Relaxed structures: Mg3Cd

In Mg3Cd, every Cd atom was replaced by Ag, Au or Hg. Each began in the structure of Mg3Cd, and the atoms and the lattice relaxed within its symmetry.

Mg3Ag (P63/mmc), relaxed in PBE (VASP):
{"group": "P6_3/mmc", "cell": {"a": 6.156, "c": 4.919}, "sites": [["Ag", "2c", "1/3", "2/3", 0.25], ["Mg", "6h", 0.1706, 0.3412, 0.75]]}

Mg3Au (P63/mmc), relaxed in PBE (VASP):
{"group": "P6_3/mmc", "cell": {"a": 6.071, "c": 4.849}, "sites": [["Au", "2c", "1/3", "2/3", 0.25], ["Mg", "6h", 0.172, 0.344, 0.75]]}

Mg3Hg (P63/mmc), relaxed in PBE (VASP):
{"group": "P6_3/mmc", "cell": {"a": 6.292, "c": 4.966}, "sites": [["Hg", "2c", "1/3", "2/3", 0.25], ["Mg", "6h", 0.1688, 0.3376, 0.75]]}
